Orthorhombic SrBiCuSe3 from first principles

This crystal was derived from SrLuCuS3 (Cmcm) by replacing Lu by Bi, then replacing S by Se.

We optimised the atoms and lattice with plane-wave PBE in Quantum ESPRESSO, keeping the symmetry. We then ran the hybrid HSE06 (VASP) on the result. For comparison we relaxed it with the machine-learned potential SevenNet-l3i5.

Computing times, on virtual CPUs of a shared server
Method | k-points | One run
PBE (Quantum ESPRESSO) | 6×6×2 | 4.8 min on 8 CPUs
HSE06 (VASP) | 4×4×1 | not given
SevenNet-l3i5 | n/a | under 1 s on 1 CPU
One run is the wall time to compute the 12-atom cell from scratch, at fixed geometry with those k-points, plus any analysis of its bands, orbitals and charges, which differs between methods.

The HSE06 k-mesh misses a band edge, which was reached by a step of 0.08 eV along the PBE bands. Spin-orbit coupling is left out of the properties listed below, though the crystal holds Bi.

Property | Method and value
Band gap (eV) | PBE gives 1.11, HSE06 gives 1.94
Formation energy (eV/atom) | PBE gives −0.845, SevenNet-l3i5 gives −0.862
Volume per atom (Å³) | PBE gives 25.77, SevenNet-l3i5 gives 25.62
Harmonic-mean electron mass (m_e) | PBE gives 0.273
Harmonic-mean hole mass (m_e) | PBE gives 1.34

In PBE the gap is indirect; the valence edge is mainly Se p and Cu d.

At 0 K, SevenNet-l3i5 finds almost no stiffness against one strain.

The crystal is orthorhombic (Cmcm). Its primitive cell in POSCAR format:
SrBiCuSe3
1.0
5.886 3.9421 0
-7.0839 0.0579 0
0 0 10.9409
Se Cu Sr Bi
6 2 2 2
Direct
0.0788 0.9212 0.75
0.9212 0.0788 0.25
0.6447 0.3553 0.0671
0.6447 0.3553 0.4329
0.3553 0.6447 0.5671
0.3553 0.6447 0.9329
0.533 0.467 0.25
0.467 0.533 0.75
0.7521 0.2479 0.75
0.2479 0.7521 0.25
0 0 0
0 0 0.5

Sr has 6 Se at 3.14 to 3.21 Å.